Relaxed structures: Ga6AlPAs6

One point defect at a time was put into Ga6AlPAs6: Ga vacancy (site 3 of 6); Cu interstitial. The perfect cell has 42 atoms. Its lattice was held, and the atoms relaxed.

A neutral Ga vacancy (site 3 of 6) in Ga6AlPAs6 (R3m), 42-atom cell, relaxed in r2SCAN:
41
Lattice="0 -6.905 0 5.9799 -3.4525 0 1.9933 1.1508 22.7959" pbc="T T T"
Ga 3.987 -6.905 0.014
Ga 1.994 -3.452 0.006
Ga 5.98 -3.452 0.014
As 1.993 -5.753 0.851
As 5.981 -5.755 0.851
As 3.986 -2.302 0.855
Ga 1.993 -5.753 3.318
Ga 5.981 -5.755 3.318
Ga 3.986 -2.302 3.325
As 5.983 -8.054 4.156
As 3.987 -4.606 4.156
As 1.991 -1.149 4.156
Ga 5.98 -8.056 6.637
Ga 3.987 -4.604 6.636
Ga 1.992 -1.15 6.636
P 3.986 -6.916 7.372
P 2.002 -3.447 7.371
P 5.97 -3.448 7.372
Ga 3.986 -6.96 9.77
Ga 2.04 -3.425 9.77
Ga 5.932 -3.426 9.77
As 1.993 -5.754 10.54
As 5.979 -5.755 10.54
As 3.986 -2.302 10.74
Ga 1.992 -5.754 13.001
Ga 5.98 -5.755 13.001
As 5.813 -8.152 13.709
As 3.987 -4.414 13.708
As 2.158 -1.245 13.708
Al 5.966 -8.064 16.176
Al 3.987 -4.586 16.174
Al 2.009 -1.159 16.174
As 3.987 -6.898 17.036
As 1.988 -3.455 17.036
As 5.986 -3.456 17.036
Ga 3.987 -6.898 19.498
Ga 1.989 -3.455 19.498
Ga 5.986 -3.455 19.498
As 1.993 -5.754 20.349
As 5.981 -5.754 20.349
As 3.987 -2.301 20.336

A neutral Ga vacancy (site 3 of 6) in Ga6AlPAs6 (R3m), 42-atom cell, relaxed in PBEsol:
41
Lattice="0 -6.8961 0 5.9722 -3.448 0 1.9907 1.1493 22.7487" pbc="T T T"
Ga 3.981 -6.897 0.01
Ga 5.971 -3.448 0.01
As 1.991 -5.744 0.848
As 5.974 -5.748 0.848
As 3.98 -2.3 0.856
Ga 1.991 -5.745 3.317
Ga 5.974 -5.747 3.317
Ga 3.981 -2.299 3.328
As 5.976 -8.043 4.162
As 3.982 -4.602 4.162
As 1.987 -1.146 4.162
Ga 5.974 -8.044 6.644
Ga 3.982 -4.601 6.644
Ga 1.988 -1.148 6.644
P 3.981 -6.911 7.38
P 2.004 -3.441 7.379
P 5.959 -3.441 7.38
Ga 3.98 -6.975 9.774
Ga 2.059 -3.409 9.775
Ga 5.903 -3.409 9.774
As 1.99 -5.747 10.529
As 5.971 -5.747 10.529
As 3.98 -2.299 10.85
Ga 1.989 -5.746 12.989
Ga 5.972 -5.749 12.989
As 5.745 -8.177 13.632
As 3.982 -4.339 13.63
As 2.214 -1.278 13.63
Al 5.954 -8.056 16.104
Al 3.982 -4.575 16.101
Al 2.01 -1.16 16.101
As 3.982 -6.886 16.975
As 1.983 -3.453 16.976
As 5.981 -3.453 16.975
Ga 3.982 -6.887 19.438
Ga 1.985 -3.452 19.438
Ga 5.981 -3.452 19.438
As 1.991 -5.746 20.295
As 5.973 -5.747 20.295
As 3.983 -2.298 20.276
Ga 3.983 -2.298 22.744

A neutral Cu interstitial in Ga6AlPAs6 (R3m), 42-atom cell, spin-polarized, relaxed in r2SCAN:
43
Lattice="0 -6.905 0 5.9799 -3.4525 0 1.9933 1.1508 22.7959" pbc="T T T"
Ga 4.023 -6.924 0.093
Ga 2.052 -3.472 0.091
Ga 0.048 -0.039 0.093
As 2.033 -5.776 0.904
As 6.027 -5.789 0.904
As 4.041 -2.324 0.903
Ga 2.035 -5.779 3.348
Ga 6.026 -5.786 3.348
Ga 4.034 -2.328 3.348
As 6.023 -8.085 4.168
As 4.033 -4.632 4.158
As 2.038 -1.177 4.158
Ga 6.024 -8.084 6.611
Ga 4.039 -4.631 6.604
Ga 2.042 -1.172 6.604
P 4.033 -6.93 7.34
P 2.043 -3.477 7.313
P 6.028 -3.48 7.34
Ga 4.033 -6.932 9.693
Ga 2.042 -3.478 9.661
Ga 6.027 -3.479 9.693
As 2.04 -5.77 10.505
As 6.036 -5.786 10.505
As 4.025 -2.333 10.509
Ga 6.06 -5.797 12.944
Ga 2.043 -5.744 12.944
Ga 4.006 -2.344 12.949
As 6.007 -8.094 13.832
As 4.059 -4.645 13.83
As 2.04 -1.148 13.83
Cu 2.048 -3.474 14.787
Al 6.035 -8.078 16.315
Al 4.019 -4.626 16.315
Al 2.037 -1.192 16.315
As 4.03 -6.934 17.119
As 6.023 -3.481 17.119
As 2.036 -3.482 17.254
Ga 4.03 -6.934 19.587
Ga 6.023 -3.481 19.587
Ga 2.036 -3.482 19.739
As 2.036 -5.808 20.442
As 6.001 -5.77 20.442
As 4.051 -2.318 20.441

A neutral Cu interstitial in Ga6AlPAs6 (R3m), 42-atom cell, spin-polarized, relaxed in PBEsol:
43
Lattice="0 -6.8961 0 5.9722 -3.448 0 1.9907 1.1493 22.7487" pbc="T T T"
Ga 4.017 -6.915 0.098
Ga 2.049 -3.468 0.096
Ga 0.048 -0.04 0.098
As 2.03 -5.768 0.907
As 6.02 -5.783 0.907
As 4.036 -2.32 0.906
Ga 2.033 -5.771 3.35
Ga 6.019 -5.778 3.35
Ga 4.029 -2.325 3.349
As 6.015 -8.074 4.166
As 4.029 -4.626 4.155
As 2.036 -1.175 4.155
Ga 6.015 -8.074 6.607
Ga 4.033 -4.626 6.599
Ga 2.039 -1.17 6.599
P 4.027 -6.921 7.321
P 2.04 -3.473 7.29
P 6.019 -3.476 7.321
Ga 2.04 -3.473 9.632
Ga 4.028 -6.923 9.669
Ga 6.018 -3.475 9.669
As 2.037 -5.761 10.476
As 6.029 -5.78 10.476
As 4.019 -2.33 10.481
Ga 6.067 -5.795 12.908
Ga 2.043 -5.721 12.908
Ga 3.99 -2.348 12.917
As 5.994 -8.087 13.798
As 4.063 -4.644 13.796
As 2.037 -1.136 13.796
Cu 2.049 -3.468 14.747
Al 6.031 -8.065 16.277
Al 4.008 -4.618 16.277
Al 2.033 -1.196 16.277
As 4.023 -6.926 17.081
As 6.014 -3.477 17.081
As 2.031 -3.478 17.225
Ga 4.024 -6.925 19.543
Ga 6.015 -3.477 19.543
Ga 2.033 -3.477 19.71
As 2.033 -5.804 20.402
As 5.99 -5.761 20.402
As 4.048 -2.314 20.4
